Relaxed structures: RuPdSi4

One point defect at a time was put into RuPdSi4: Si-on-Ru antisite; Pd interstitial; H interstitial. The perfect cell has 24 atoms. Its lattice was held, and the atoms relaxed.

A neutral Si-on-Ru antisite in RuPdSi4 (R-3m), 24-atom cell, relaxed in PBE (VASP):
{"group": "R-3m", "cell": {"a": 8.074, "c": 20.02}, "sites": [["Pd", "3b", 0, 0, 0.5], ["Pd", "9d", 0, 0.5, 0.5], ["Ru", "9e", 0, 0.5, 0], ["Si", "3a", 0, 0, 0], ["Si", "6c", 0, 0, 0.1244], ["Si", "6c", 0, 0, 0.3741], ["Si", "18h", 0.0045, 0.5022, 0.1217], ["Si", "18h", 0.0104, 0.5052, 0.3738]]}

A neutral Pd interstitial in RuPdSi4 (R-3m), 24-atom cell, relaxed in PBE (VASP):
25
Lattice="-4.0368 -6.992 0 4.0368 -6.992 0 0 4.6613 6.6733" pbc="T T T"
Ru -2.076 -3.556 0.065
Ru 0.083 -6.839 0.362
Si -0.223 -11.566 0.549
Si -1.894 -8.215 0.705
Si 2.036 -8.222 0.828
Si 0.106 -4.461 0.794
Ru -2.505 -6.02 1.48
Si 1.907 -3.407 2.106
Si -2.098 -3.688 2.427
Si -0.356 -0.272 2.369
Si 0.073 -7.054 2.715
Pd 3.591 -4.896 3.057
Pd 1.856 -1.182 3.252
Pd 0.131 -4.503 3.495
Pd -2.118 -1.578 3.572
Si -0.27 -9.577 3.869
Si -2.047 -5.787 3.93
Si 1.865 -6.086 4.287
Si 0.067 -2.308 4.51
Si -0.198 2.162 5.563
Si 1.915 -1.068 5.812
Si -1.807 -1.151 5.878
Si 0.083 -4.494 5.961
Pd -0.09 -9.467 6.231
Ru -2.068 -5.629 6.263

A neutral H interstitial in RuPdSi4 (R-3m), 24-atom cell, relaxed in PBE (VASP):
25
Lattice="-4.0368 -6.992 0 4.0368 -6.992 0 0 4.6613 6.6733" pbc="T T T"
Ru -0.029 -7.37 0.357
Si -0.029 -11.493 0.584
Si -2.262 -8.221 0.806
Si 2.204 -8.221 0.806
Si -0.029 -4.932 0.888
H -0.029 -8.719 1.272
Si -1.901 -3.39 2.298
Si 1.843 -3.39 2.298
Si -0.029 0.29 2.344
Si -0.029 -7.003 2.714
Pd -0.029 -11.242 3.063
Pd -0.029 -4.651 3.394
Pd -1.821 -1.089 3.401
Pd 1.762 -1.089 3.401
Si -2.19 -5.674 4.08
Si 2.132 -5.674 4.08
Si -0.029 -9.051 4.199
Si -0.029 -2.434 4.506
Si -0.029 2.609 5.598
Si -0.029 -4.832 5.87
Si -1.891 -1.277 5.958
Si 1.833 -1.277 5.958
Ru -1.701 1.124 6.496
Ru 1.643 1.124 6.496
Ru -0.029 -9.164 6.6
